Relaxed structures: AlSiO3

In AlSiO3, a fraction x of the O atoms was replaced by S. Every composition used one cell of 10 atoms with 6 of these sites, and the atoms and the lattice relaxed.

AlSiO3 (P-31m), relaxed in vdW-DF3-opt1 (Quantum ESPRESSO):
{"group": "P-31m", "cell": {"a": 4.737, "c": 5.591}, "sites": [["Al", "2c", "1/3", "2/3", 0], ["O", "6k", 0, 0.3309, 0.1878], ["Si", "2e", 0, 0, 0.2922]]}

AlSiO3 (P-31m), relaxed in LAK (VASP):
{"group": "P-31m", "cell": {"a": 4.719, "c": 5.598}, "sites": [["Al", "2c", "1/3", "2/3", 0], ["O", "6k", 0, 0.3291, 0.1867], ["Si", "2e", 0, 0, 0.293]]}

AlSiO3 (P-31m), relaxed in HISS (our DFT code):
{"group": "P-31m", "cell": {"a": 4.687, "c": 5.577}, "sites": [["Al", "2c", "1/3", "2/3", 0], ["O", "6k", 0, 0.329, 0.1862], ["Si", "2e", 0, 0, 0.2919]]}

Al2Si2SO5 (Cm), relaxed in vdW-DF3-opt1 (Quantum ESPRESSO):
{"group": "Cm", "cell": {"a": 4.948, "b": 8.394, "c": 5.749, "beta": 96.53}, "sites": [["Al", "4b", 0.4924, 0.173, 0.0185], ["O", "2a", 0.3453, 0, 0.1951], ["O", "4b", 0.1473, 0.1649, 0.8407], ["O", "4b", 0.3508, 0.3398, 0.1896], ["S", "2a", 0.1055, 0.5, 0.7148], ["Si", "2a", 0.0326, 0, 0.7004], ["Si", "2a", 0.0355, 0, 0.292]]}

Al2Si2SO5 (Cm), relaxed in LAK (VASP):
{"group": "Cm", "cell": {"a": 4.95, "b": 8.363, "c": 5.752, "beta": 96.38}, "sites": [["Al", "4b", 0.4919, 0.1733, 0.0181], ["O", "2a", 0.3418, 0, 0.1949], ["O", "4b", 0.1481, 0.1635, 0.8408], ["O", "4b", 0.3511, 0.3406, 0.1878], ["S", "2a", 0.1101, 0.5, 0.7186], ["Si", "2a", 0.0317, 0, 0.7006], ["Si", "2a", 0.0342, 0, 0.2924]]}

Al2Si2SO5 (Cm), relaxed in HISS (our DFT code):
{"group": "Cm", "cell": {"a": 4.901, "b": 8.316, "c": 5.727, "beta": 96.5}, "sites": [["Al", "4b", 0.4916, 0.1736, 0.0183], ["O", "2a", 0.3422, 0, 0.1939], ["O", "4b", 0.1474, 0.1636, 0.8415], ["O", "4b", 0.3514, 0.3407, 0.1879], ["S", "2a", 0.1088, 0.5, 0.7191], ["Si", "2a", 0.0336, 0, 0.7004], ["Si", "2a", 0.0346, 0, 0.2912]]}

Al2Si2S3O3 (P1), relaxed in vdW-DF3-opt1 (Quantum ESPRESSO):
10
Lattice="5.3526 -0.0168 -0.3761 -2.6925 4.5284 -0.1263 -0.4456 -0.4298 6.0265" pbc="T T T"
O 1.764 3.06 0.499
S 1.936 0.131 1.294
Si 2.571 4.239 1.357
S -0.911 1.699 1.511
Si 2.456 4.001 3.75
S 0.298 4.022 4.091
O 3.085 2.612 4.498
O 0.38 0.974 4.831
Al 2.138 1.264 5.574
Al -0.43 2.489 5.74

Al2Si2S3O3 (P1), relaxed in LAK (VASP):
10
Lattice="5.3857 -0.0352 -0.3527 -2.7248 4.5368 -0.1206 -0.4202 -0.4047 6.0294" pbc="T T T"
O 1.779 3.054 0.533
S 1.92 0.105 1.283
Si 2.571 4.233 1.386
S -0.916 1.67 1.473
Si 2.473 4.026 3.787
S 0.333 4.053 4.146
O 3.098 2.647 4.523
O 0.412 0.991 4.845
Al 2.168 1.288 5.595
Al -0.393 2.513 5.765

Al2Si2S3O3 (P1), relaxed in HISS (our DFT code):
10
Lattice="5.3152 -0.0246 -0.3709 -2.6792 4.5008 -0.1077 -0.4378 -0.4 5.998" pbc="T T T"
O 1.758 3.036 0.521
S 1.904 0.105 1.27
Si 2.545 4.202 1.373
S -0.902 1.661 1.473
Si 2.437 4.006 3.76
S 0.311 4.034 4.122
O 3.05 2.637 4.495
O 0.384 0.99 4.816
Al 2.119 1.292 5.558
Al -0.415 2.495 5.728

Al2Si2S5O (Cm), relaxed in vdW-DF3-opt1 (Quantum ESPRESSO):
{"group": "Cm", "cell": {"a": 5.724, "b": 10.027, "c": 6.15, "beta": 95.97}, "sites": [["Al", "4b", 0.4815, 0.1534, 0.979], ["O", "2a", 0.3119, 0, 0.8355], ["S", "2a", 0.1556, 0.5, 0.2394], ["S", "4b", 0.1945, 0.1812, 0.2264], ["S", "4b", 0.3054, 0.33, 0.7517], ["Si", "2a", 0.0315, 0, 0.3116], ["Si", "2a", 0.0384, 0, 0.6995]]}

Al2Si2S5O (Cm), relaxed in LAK (VASP):
{"group": "Cm", "cell": {"a": 5.733, "b": 10.051, "c": 6.195, "beta": 95.89}, "sites": [["Al", "4b", 0.0191, 0.3467, 0.0201], ["O", "2a", 0.1918, 0.5, 0.1649], ["S", "2a", 0.3399, 0, 0.7689], ["S", "4b", 0.1916, 0.1689, 0.2429], ["S", "4b", 0.3078, 0.3219, 0.7776], ["Si", "2a", 0.4626, 0.5, 0.2992], ["Si", "2a", 0.4686, 0.5, 0.6857]]}

Al2Si2S5O (Cm), relaxed in HISS (our DFT code):
{"group": "Cm", "cell": {"a": 5.682, "b": 9.954, "c": 6.144, "beta": 95.86}, "sites": [["Al", "4b", 0.4806, 0.1528, 0.9794], ["O", "2a", 0.309, 0, 0.8352], ["S", "2a", 0.1589, 0.5, 0.2332], ["S", "4b", 0.192, 0.179, 0.2219], ["S", "4b", 0.3088, 0.3312, 0.7571], ["Si", "2a", 0.0312, 0, 0.3141], ["Si", "2a", 0.0382, 0, 0.7007]]}

AlSiS3 (P-31m), relaxed in vdW-DF3-opt1 (Quantum ESPRESSO):
{"group": "P-31m", "cell": {"a": 5.98, "c": 6.202}, "sites": [["Al", "2c", "1/3", "2/3", 0], ["S", "6k", 0, 0.3537, 0.2338], ["Si", "2e", 0, 0, 0.3098]]}

AlSiS3 (P-31m), relaxed in LAK (VASP):
{"group": "P-31m", "cell": {"a": 5.989, "c": 6.268}, "sites": [["Al", "2c", "1/3", "2/3", 0], ["S", "6k", 0, 0.3491, 0.2279], ["Si", "2e", 0, 0, 0.3111]]}

AlSiS3 (P-31m), relaxed in HISS (our DFT code):
{"group": "P-31m", "cell": {"a": 5.936, "c": 6.215}, "sites": [["Al", "2c", "1/3", "2/3", 0], ["S", "6k", 0, 0.3497, 0.2279], ["Si", "2e", 0, 0, 0.3107]]}
